Relaxed structures: In2Ga2PAs3

In In2Ga2PAs3, every In atom was replaced by Al or Sb. Each began in the structure of In2Ga2PAs3, and the atoms and the lattice relaxed within its symmetry.

In2Ga2PAs3 (Pmm2), relaxed in r2SCAN (our DFT code):
{"group": "Pmm2", "cell": {"a": 4.107, "b": 4.12, "c": 11.745}, "sites": [["As", "1b", 0, 0.5, 0.615], ["As", "1c", 0.5, 0, 0.3811], ["As", "1c", 0.5, 0, 0.8894], ["Ga", "1d", 0.5, 0.5, 0.006], ["Ga", "1d", 0.5, 0.5, 0.4978], ["In", "1a", 0, 0, 0.2436], ["In", "1a", 0, 0, 0.7521], ["P", "1b", 0, 0.5, 0.115]]}

In2Ga2PAs3 (Pmm2), relaxed in PBEsol (our DFT code):
{"group": "Pmm2", "cell": {"a": 4.096, "b": 4.11, "c": 11.704}, "sites": [["As", "1b", 0, 0.5, 0.6152], ["As", "1c", 0.5, 0, 0.3809], ["As", "1c", 0.5, 0, 0.8896], ["Ga", "1d", 0.5, 0.5, 0.0062], ["Ga", "1d", 0.5, 0.5, 0.4976], ["In", "1a", 0, 0, 0.2432], ["In", "1a", 0, 0, 0.7522], ["P", "1b", 0, 0.5, 0.1151]]}

In2Ga2PAs3 (Pmm2), relaxed in PBEsol+D3(BJ) (VASP):
{"group": "Pmm2", "cell": {"a": 4.057, "b": 4.071, "c": 11.597}, "sites": [["As", "1b", 0, 0.5, 0.615], ["As", "1c", 0.5, 0, 0.3809], ["As", "1c", 0.5, 0, 0.8898], ["Ga", "1d", 0.5, 0.5, 0.0064], ["Ga", "1d", 0.5, 0.5, 0.4976], ["In", "1a", 0, 0, 0.2431], ["In", "1a", 0, 0, 0.7523], ["P", "1b", 0, 0.5, 0.1149]]}

In2Ga2PAs3 (Pmm2), relaxed in MS-B86bl (VASP):
{"group": "Pmm2", "cell": {"a": 4.146, "b": 4.151, "c": 11.793}, "sites": [["As", "1b", 0, 0.5, 0.1115], ["As", "1b", 0, 0.5, 0.6197], ["As", "1c", 0.5, 0, 0.3851], ["Ga", "1d", 0.5, 0.5, 0.5007], ["Ga", "1d", 0.5, 0.5, 0.9929], ["In", "1a", 0, 0, 0.2481], ["In", "1a", 0, 0, 0.7567], ["P", "1c", 0.5, 0, 0.8854]]}

In2Ga2PAs3 (Pmm2), relaxed in r2SCAN+SOC (our DFT code):
{"group": "Pmm2", "cell": {"a": 4.106, "b": 4.119, "c": 11.743}, "sites": [["As", "1b", 0, 0.5, 0.615], ["As", "1c", 0.5, 0, 0.3811], ["As", "1c", 0.5, 0, 0.8894], ["Ga", "1d", 0.5, 0.5, 0.006], ["Ga", "1d", 0.5, 0.5, 0.4978], ["In", "1a", 0, 0, 0.2436], ["In", "1a", 0, 0, 0.7521], ["P", "1b", 0, 0.5, 0.1151]]}

In2Ga2PAs3 (Pmm2), relaxed in HSE06 (our DFT code):
{"group": "Pmm2", "cell": {"a": 4.114, "b": 4.126, "c": 11.748}, "sites": [["As", "1b", 0, 0.5, 0.6154], ["As", "1c", 0.5, 0, 0.3806], ["As", "1c", 0.5, 0, 0.8891], ["Ga", "1d", 0.5, 0.5, 0.006], ["Ga", "1d", 0.5, 0.5, 0.4977], ["In", "1a", 0, 0, 0.2435], ["In", "1a", 0, 0, 0.7521], ["P", "1b", 0, 0.5, 0.1155]]}

In2Ga2PAs3 (Pmm2), relaxed in LDA (CP2K):
{"group": "Pmm2", "cell": {"a": 4.069, "b": 4.083, "c": 11.632}, "sites": [["As", "1b", 0, 0.5, 0.6152], ["As", "1c", 0.5, 0, 0.3808], ["As", "1c", 0.5, 0, 0.8895], ["Ga", "1d", 0.5, 0.5, 0.0063], ["Ga", "1d", 0.5, 0.5, 0.4976], ["In", "1a", 0, 0, 0.2433], ["In", "1a", 0, 0, 0.7522], ["P", "1b", 0, 0.5, 0.1152]]}

Al2Ga2PAs3 (Pmm2), relaxed in r2SCAN (our DFT code):
{"group": "Pmm2", "cell": {"a": 3.975, "b": 3.976, "c": 11.235}, "sites": [["Al", "1a", 0, 0, 0.2437], ["Al", "1a", 0, 0, 0.7521], ["As", "1b", 0, 0.5, 0.6251], ["As", "1c", 0.5, 0, 0.3705], ["As", "1c", 0.5, 0, 0.879], ["Ga", "1d", 0.5, 0.5, 0.0064], ["Ga", "1d", 0.5, 0.5, 0.4976], ["P", "1b", 0, 0.5, 0.1255]]}

Al2Ga2PAs3 (Pmm2), relaxed in PBEsol (our DFT code):
{"group": "Pmm2", "cell": {"a": 3.97, "b": 3.971, "c": 11.222}, "sites": [["Al", "1a", 0, 0, 0.2434], ["Al", "1a", 0, 0, 0.7522], ["As", "1b", 0, 0.5, 0.6249], ["As", "1c", 0.5, 0, 0.3705], ["As", "1c", 0.5, 0, 0.8795], ["Ga", "1d", 0.5, 0.5, 0.0067], ["Ga", "1d", 0.5, 0.5, 0.4975], ["P", "1b", 0, 0.5, 0.1253]]}

Al2Ga2PAs3 (Pmm2), relaxed in MS-B86bl (VASP):
{"group": "Pmm2", "cell": {"a": 3.992, "b": 3.997, "c": 11.333}, "sites": [["Al", "1a", 0, 0, 0.248], ["Al", "1a", 0, 0, 0.7567], ["As", "1b", 0, 0.5, 0.121], ["As", "1b", 0, 0.5, 0.6298], ["As", "1c", 0.5, 0, 0.3751], ["Ga", "1d", 0.5, 0.5, 0.502], ["Ga", "1d", 0.5, 0.5, 0.993], ["P", "1c", 0.5, 0, 0.8744]]}

Al2Ga2PAs3 (Pmm2), relaxed in r2SCAN+SOC (our DFT code):
{"group": "Pmm2", "cell": {"a": 3.975, "b": 3.976, "c": 11.234}, "sites": [["Al", "1a", 0, 0, 0.2437], ["Al", "1a", 0, 0, 0.7521], ["As", "1b", 0, 0.5, 0.6251], ["As", "1c", 0.5, 0, 0.3705], ["As", "1c", 0.5, 0, 0.879], ["Ga", "1d", 0.5, 0.5, 0.0064], ["Ga", "1d", 0.5, 0.5, 0.4976], ["P", "1b", 0, 0.5, 0.1255]]}

Sb2Ga2PAs3 (Pmm2), unstable to distortion according to a learned potential, relaxed in PBEsol (our DFT code):
{"group": "Pmm2", "cell": {"a": 3.993, "b": 4.082, "c": 13.022}, "sites": [["As", "1b", 0, 0.5, 0.6071], ["As", "1c", 0.5, 0, 0.3906], ["As", "1c", 0.5, 0, 0.8999], ["Ga", "1d", 0.5, 0.5, 0.0075], ["Ga", "1d", 0.5, 0.5, 0.4979], ["P", "1b", 0, 0.5, 0.1066], ["Sb", "1a", 0, 0, 0.2392], ["Sb", "1a", 0, 0, 0.7512]]}

Sb2Ga2PAs3 (Pmm2), unstable to distortion according to a learned potential, relaxed in PBEsol+D3(BJ) (VASP):
{"group": "Pmm2", "cell": {"a": 3.913, "b": 3.995, "c": 13.068}, "sites": [["As", "1b", 0, 0.5, 0.6075], ["As", "1c", 0.5, 0, 0.3904], ["As", "1c", 0.5, 0, 0.8997], ["Ga", "1d", 0.5, 0.5, 0.0075], ["Ga", "1d", 0.5, 0.5, 0.4979], ["P", "1b", 0, 0.5, 0.1066], ["Sb", "1a", 0, 0, 0.2391], ["Sb", "1a", 0, 0, 0.7513]]}

Sb2Ga2PAs3 (Pmm2), unstable to distortion according to a learned potential, relaxed in MS-B86bl (VASP):
{"group": "Pmm2", "cell": {"a": 4.047, "b": 4.165, "c": 13.021}, "sites": [["As", "1b", 0, 0.5, 0.6079], ["As", "1c", 0.5, 0, 0.3912], ["As", "1c", 0.5, 0, 0.8989], ["Ga", "1d", 0.5, 0.5, 0.007], ["Ga", "1d", 0.5, 0.5, 0.4997], ["P", "1b", 0, 0.5, 0.106], ["Sb", "1a", 0, 0, 0.2388], ["Sb", "1a", 0, 0, 0.7505]]}

Sb2Ga2PAs3 (Pmm2), unstable to distortion according to a learned potential, relaxed in r2SCAN+SOC (our DFT code):
{"group": "Pmm2", "cell": {"a": 4.024, "b": 4.1, "c": 13.095}, "sites": [["As", "1b", 0, 0.5, 0.6061], ["As", "1c", 0.5, 0, 0.3919], ["As", "1c", 0.5, 0, 0.9003], ["Ga", "1d", 0.5, 0.5, 0.0072], ["Ga", "1d", 0.5, 0.5, 0.4982], ["P", "1b", 0, 0.5, 0.1056], ["Sb", "1a", 0, 0, 0.2395], ["Sb", "1a", 0, 0, 0.7512]]}

Sb2Ga2PAs3 (Pmm2), unstable to distortion according to a learned potential, relaxed in HSE06 (our DFT code):
{"group": "Pmm2", "cell": {"a": 4.036, "b": 4.139, "c": 12.988}, "sites": [["As", "1b", 0, 0.5, 0.6068], ["As", "1c", 0.5, 0, 0.3908], ["As", "1c", 0.5, 0, 0.8999], ["Ga", "1d", 0.5, 0.5, 0.0074], ["Ga", "1d", 0.5, 0.5, 0.498], ["P", "1b", 0, 0.5, 0.1067], ["Sb", "1a", 0, 0, 0.2393], ["Sb", "1a", 0, 0, 0.7511]]}

Sb2Ga2PAs3 (Pmm2), unstable to distortion according to a learned potential, relaxed in LDA (CP2K):
{"group": "Pmm2", "cell": {"a": 3.966, "b": 4.049, "c": 12.988}, "sites": [["As", "1b", 0, 0.5, 0.6072], ["As", "1c", 0.5, 0, 0.3907], ["As", "1c", 0.5, 0, 0.8995], ["Ga", "1d", 0.5, 0.5, 0.0073], ["Ga", "1d", 0.5, 0.5, 0.498], ["P", "1b", 0, 0.5, 0.1063], ["Sb", "1a", 0, 0, 0.2397], ["Sb", "1a", 0, 0, 0.7514]]}
